Relaxed structures: NbMo3S8

In NbMo3S8, every S atom was replaced by Se or Te. Each began in the structure of NbMo3S8, and the atoms and the lattice relaxed within its symmetry.

NbMo3S8 (P-6m2), relaxed in rev-vdW-DF2 (VASP):
{"group": "P-6m2", "cell": {"a": 3.206, "c": 24.475}, "sites": [["Mo", "1a", 0, 0, 0], ["Mo", "2h", "1/3", "2/3", 0.2497], ["Nb", "1b", 0, 0, 0.5], ["S", "2g", 0, 0, 0.1862], ["S", "2g", 0, 0, 0.3133], ["S", "2h", "1/3", "2/3", 0.0635], ["S", "2h", "1/3", "2/3", 0.4343]]}

NbMo3Te8 (P-6m2), relaxed in rev-vdW-DF2 (VASP):
{"group": "P-6m2", "cell": {"a": 3.567, "c": 27.915}, "sites": [["Mo", "1a", 0, 0, 0], ["Mo", "2h", "1/3", "2/3", 0.2504], ["Nb", "1b", 0, 0, 0.5], ["Te", "2g", 0, 0, 0.1858], ["Te", "2g", 0, 0, 0.3149], ["Te", "2h", "1/3", "2/3", 0.0646], ["Te", "2h", "1/3", "2/3", 0.4327]]}

NbMo3Se8 (P-6m2), held on the lattice of NbMo3S8, relaxed in rev-vdW-DF2 (VASP):
{"group": "P-6m2", "cell": {"a": 3.206, "c": 24.475}, "sites": [["Mo", "1a", 0, 0, 0], ["Mo", "2h", "1/3", "2/3", 0.2498], ["Nb", "1b", 0, 0, 0.5], ["Se", "2g", 0, 0, 0.1806], ["Se", "2g", 0, 0, 0.3188], ["Se", "2h", "1/3", "2/3", 0.0691], ["Se", "2h", "1/3", "2/3", 0.4285]]}
